Relaxed structures: NbWS3Se

In NbWS3Se, every Nb atom was replaced by Zr or Ta. Each began in the structure of NbWS3Se, and the atoms and the lattice relaxed within its symmetry.

ZrWS3Se (P3m1), relaxed in rev-vdW-DF2 (VASP):
{"group": "P3m1", "cell": {"a": 3.39, "c": 12.407}, "sites": [["S", "1a", 0, 0, 0.623], ["S", "1c", "2/3", "1/3", 0.1216], ["S", "1c", "2/3", "1/3", 0.3832], ["Se", "1a", 0, 0, 0.8771], ["W", "1c", "2/3", "1/3", 0.7424], ["Zr", "1a", 0, 0, 0.2528]]}
